Relaxed structures: In3CuSn

In In3CuSn, every Cu atom was replaced by Co, Ag or Au. Each began in the structure of In3CuSn, and the atoms and the lattice relaxed within its symmetry.

In3CuSn (Cm), unstable to distortion according to a learned potential, relaxed in PBEsol (VASP):
{"group": "Cm", "cell": {"a": 5.984, "b": 3.302, "c": 11.791, "beta": 102.61}, "sites": [["Cu", "2a", 0.3046, 0.5, 0.3991], ["In", "2a", 0.0938, 0.5, 0.7899], ["In", "2a", 0.4077, 0, 0.2371], ["In", "2a", 0.4946, 0.5, 0.014], ["Sn", "2a", 0.1994, 0, 0.5599]]}

In3AuSn (Cm), unstable to distortion according to a learned potential, relaxed in PBEsol (VASP):
{"group": "Cm", "cell": {"a": 6.287, "b": 3.691, "c": 10.754, "beta": 100.53}, "sites": [["Au", "2a", 0.2007, 0, 0.6004], ["In", "2a", 0.0912, 0.5, 0.7746], ["In", "2a", 0.4026, 0, 0.2059], ["In", "2a", 0.4956, 0.5, 0.992], ["Sn", "2a", 0.3098, 0.5, 0.427]]}

In3AuSn (Cm), held on the lattice of In3CuSn, relaxed in PBEsol (VASP):
{"group": "Cm", "cell": {"a": 5.986, "b": 3.301, "c": 11.796, "beta": 102.65}, "sites": [["Au", "2a", 0.302, 0.5, 0.3974], ["In", "2a", 0.0985, 0.5, 0.796], ["In", "2a", 0.4005, 0, 0.2225], ["In", "2a", 0.4962, 0.5, 0.0093], ["Sn", "2a", 0.2026, 0, 0.5748]]}
